Relaxed structures: Ti3MoSi2Ge2

In Ti3MoSi2Ge2, every Ti atom was replaced by V, Zr or Nb. Each began in the structure of Ti3MoSi2Ge2, and the atoms and the lattice relaxed within its symmetry.

Ti3MoSi2Ge2 (Pmm2), relaxed in PBEsol (our DFT code):
{"group": "Pmm2", "cell": {"a": 3.018, "b": 8.179, "c": 4.878}, "sites": [["Ge", "2h", 0.5, 0.2541, 0.1257], ["Mo", "1b", 0, 0.5, 0.9676], ["Si", "2g", 0, 0.2517, 0.6298], ["Ti", "1a", 0, 0, 0.9717], ["Ti", "1c", 0.5, 0, 0.4791], ["Ti", "1d", 0.5, 0.5, 0.4765]]}

Ti3MoSi2Ge2 (Pmm2), relaxed in LDA (Quantum ESPRESSO):
{"group": "Pmm2", "cell": {"a": 2.999, "b": 8.114, "c": 4.834}, "sites": [["Ge", "2h", 0.5, 0.2536, 0.1258], ["Mo", "1b", 0, 0.5, 0.9681], ["Si", "2g", 0, 0.2514, 0.6291], ["Ti", "1a", 0, 0, 0.9722], ["Ti", "1c", 0.5, 0, 0.4796], ["Ti", "1d", 0.5, 0.5, 0.4763]]}

Ti3MoSi2Ge2 (Pmm2), relaxed in r2SCAN (our DFT code):
{"group": "Pmm2", "cell": {"a": 3.055, "b": 8.194, "c": 4.907}, "sites": [["Ge", "2h", 0.5, 0.2546, 0.1241], ["Mo", "1b", 0, 0.5, 0.968], ["Si", "2g", 0, 0.2517, 0.6303], ["Ti", "1a", 0, 0, 0.9721], ["Ti", "1c", 0.5, 0, 0.4795], ["Ti", "1d", 0.5, 0.5, 0.4776]]}

Ti3MoSi2Ge2 (Pmm2), relaxed in SCAN+rVV10 (VASP):
{"group": "Pmm2", "cell": {"a": 3.038, "b": 8.192, "c": 4.87}, "sites": [["Ge", "2h", 0.5, 0.2549, 0.1234], ["Mo", "1b", 0, 0.5, 0.9707], ["Si", "2g", 0, 0.2514, 0.6298], ["Ti", "1a", 0, 0, 0.9744], ["Ti", "1c", 0.5, 0, 0.4782], ["Ti", "1d", 0.5, 0.5, 0.4762]]}

Ti3MoSi2Ge2 (Pmm2), relaxed in HSE06 (our DFT code):
{"group": "Pmm2", "cell": {"a": 3.057, "b": 8.179, "c": 4.856}, "sites": [["Ge", "2h", 0.5, 0.2554, 0.1228], ["Mo", "1b", 0, 0.5, 0.969], ["Si", "2g", 0, 0.2516, 0.6288], ["Ti", "1a", 0, 0, 0.973], ["Ti", "1c", 0.5, 0, 0.4799], ["Ti", "1d", 0.5, 0.5, 0.4808]]}

V3MoSi2Ge2 (Pmm2), relaxed in r2SCAN (our DFT code):
{"group": "Pmm2", "cell": {"a": 3.058, "b": 7.713, "c": 4.763}, "sites": [["Ge", "2h", 0.5, 0.2458, 0.13], ["Mo", "1b", 0, 0.5, 0.9704], ["Si", "2g", 0, 0.2484, 0.6209], ["V", "1a", 0, 0, 0.9684], ["V", "1c", 0.5, 0, 0.4858], ["V", "1d", 0.5, 0.5, 0.4797]]}

V3MoSi2Ge2 (Pmm2), relaxed in SCAN+rVV10 (VASP):
{"group": "Pmm2", "cell": {"a": 3.065, "b": 7.712, "c": 4.676}, "sites": [["Ge", "2h", 0.5, 0.2453, 0.1253], ["Mo", "1b", 0, 0.5, 0.9757], ["Si", "2g", 0, 0.2485, 0.6173], ["V", "1a", 0, 0, 0.9731], ["V", "1c", 0.5, 0, 0.4892], ["V", "1d", 0.5, 0.5, 0.4829]]}

V3MoSi2Ge2 (Pmm2), relaxed in HSE06 (our DFT code):
{"group": "Pmm2", "cell": {"a": 3.076, "b": 7.682, "c": 4.679}, "sites": [["Ge", "2h", 0.5, 0.2447, 0.1256], ["Mo", "1b", 0, 0.5, 0.9747], ["Si", "2g", 0, 0.2499, 0.6169], ["V", "1a", 0, 0, 0.9689], ["V", "1c", 0.5, 0, 0.4924], ["V", "1d", 0.5, 0.5, 0.4851]]}

Zr3MoSi2Ge2 (Pmm2), unstable to distortion according to a learned potential, relaxed in r2SCAN (our DFT code):
{"group": "Pmm2", "cell": {"a": 3.761, "b": 7.6, "c": 5.006}, "sites": [["Ge", "2h", 0.5, 0.26, 0.0213], ["Mo", "1b", 0, 0.5, 0.9826], ["Si", "2g", 0, 0.2519, 0.6156], ["Zr", "1a", 0, 0, 0.0853], ["Zr", "1c", 0.5, 0, 0.5839], ["Zr", "1d", 0.5, 0.5, 0.4806]]}

Zr3MoSi2Ge2 (Pmm2), unstable to distortion according to a learned potential, relaxed in SCAN+rVV10 (VASP):
{"group": "Pmm2", "cell": {"a": 3.778, "b": 7.535, "c": 4.938}, "sites": [["Ge", "2h", 0.5, 0.2598, 0.0289], ["Mo", "1b", 0, 0.5, 0.987], ["Si", "2g", 0, 0.2521, 0.6049], ["Zr", "1a", 0, 0, 0.0834], ["Zr", "1c", 0.5, 0, 0.581], ["Zr", "1d", 0.5, 0.5, 0.487]]}

Zr3MoSi2Ge2 (Pmm2), unstable to distortion according to a learned potential, relaxed in HSE06 (our DFT code):
{"group": "Pmm2", "cell": {"a": 3.738, "b": 7.577, "c": 4.999}, "sites": [["Ge", "2h", 0.5, 0.2608, 0.0212], ["Mo", "1b", 0, 0.5, 0.9804], ["Si", "2g", 0, 0.2512, 0.6124], ["Zr", "1a", 0, 0, 0.0886], ["Zr", "1c", 0.5, 0, 0.5888], ["Zr", "1d", 0.5, 0.5, 0.4811]]}

Nb3MoSi2Ge2 (Pmm2), relaxed in LDA (Quantum ESPRESSO):
{"group": "Pmm2", "cell": {"a": 3.081, "b": 7.909, "c": 5.114}, "sites": [["Ge", "2h", 0.5, 0.2571, 0.1246], ["Mo", "1b", 0, 0.5, 0.9666], ["Nb", "1a", 0, 0, 0.97], ["Nb", "1c", 0.5, 0, 0.4733], ["Nb", "1d", 0.5, 0.5, 0.4729], ["Si", "2g", 0, 0.2527, 0.637]]}

Nb3MoSi2Ge2 (Pmm2), relaxed in r2SCAN (our DFT code) (doubtful: it relaxed to a cell whose proportions differ from the given one's by over 8%):
{"group": "Pmm2", "cell": {"a": 3.286, "b": 7.751, "c": 5.111}, "sites": [["Ge", "2h", 0.5, 0.2575, 0.1177], ["Mo", "1b", 0, 0.5, 0.972], ["Nb", "1a", 0, 0, 0.9778], ["Nb", "1c", 0.5, 0, 0.4831], ["Nb", "1d", 0.5, 0.5, 0.4829], ["Si", "2g", 0, 0.2518, 0.6274]]}

Nb3MoSi2Ge2 (Pmm2), relaxed in SCAN+rVV10 (VASP):
{"group": "Pmm2", "cell": {"a": 3.235, "b": 7.831, "c": 5.036}, "sites": [["Ge", "2h", 0.5, 0.257, 0.1171], ["Mo", "1b", 0, 0.5, 0.9745], ["Nb", "1a", 0, 0, 0.9791], ["Nb", "1c", 0.5, 0, 0.4821], ["Nb", "1d", 0.5, 0.5, 0.4813], ["Si", "2g", 0, 0.2522, 0.6275]]}

Nb3MoSi2Ge2 (Pmm2), relaxed in HSE06 (our DFT code):
{"group": "Pmm2", "cell": {"a": 3.241, "b": 7.808, "c": 5.062}, "sites": [["Ge", "2h", 0.5, 0.2578, 0.119], ["Mo", "1b", 0, 0.5, 0.9715], ["Nb", "1a", 0, 0, 0.9767], ["Nb", "1c", 0.5, 0, 0.4813], ["Nb", "1d", 0.5, 0.5, 0.4809], ["Si", "2g", 0, 0.2514, 0.6288]]}

V3MoSi2Ge2 (Pmm2), held on the lattice of Ti3MoSi2Ge2, relaxed in PBEsol (our DFT code):
{"group": "Pmm2", "cell": {"a": 3.017, "b": 8.18, "c": 4.879}, "sites": [["Ge", "2h", 0.5, 0.2475, 0.134], ["Mo", "1b", 0, 0.5, 0.9641], ["Si", "2g", 0, 0.2485, 0.6301], ["V", "1a", 0, 0, 0.9633], ["V", "1c", 0.5, 0, 0.4779], ["V", "1d", 0.5, 0.5, 0.4726]]}

V3MoSi2Ge2 (Pmm2), held on the lattice of Ti3MoSi2Ge2, relaxed in r2SCAN (our DFT code):
{"group": "Pmm2", "cell": {"a": 3.056, "b": 8.194, "c": 4.905}, "sites": [["Ge", "2h", 0.5, 0.2479, 0.1339], ["Mo", "1b", 0, 0.5, 0.963], ["Si", "2g", 0, 0.2486, 0.6295], ["V", "1a", 0, 0, 0.9617], ["V", "1c", 0.5, 0, 0.4801], ["V", "1d", 0.5, 0.5, 0.4744]]}

V3MoSi2Ge2 (Pmm2), held on the lattice of Ti3MoSi2Ge2, relaxed in SCAN+rVV10 (VASP):
{"group": "Pmm2", "cell": {"a": 3.038, "b": 8.193, "c": 4.869}, "sites": [["Ge", "2h", 0.5, 0.2481, 0.1314], ["Mo", "1b", 0, 0.5, 0.964], ["Si", "2g", 0, 0.248, 0.6293], ["V", "1a", 0, 0, 0.9673], ["V", "1c", 0.5, 0, 0.4811], ["V", "1d", 0.5, 0.5, 0.4721]]}

V3MoSi2Ge2 (Pmm2), held on the lattice of Ti3MoSi2Ge2, relaxed in HSE06 (our DFT code):
{"group": "Pmm2", "cell": {"a": 3.057, "b": 8.179, "c": 4.856}, "sites": [["Ge", "2h", 0.5, 0.2482, 0.1332], ["Mo", "1b", 0, 0.5, 0.9618], ["Si", "2g", 0, 0.2487, 0.6293], ["V", "1a", 0, 0, 0.9538], ["V", "1c", 0.5, 0, 0.4875], ["V", "1d", 0.5, 0.5, 0.4779]]}
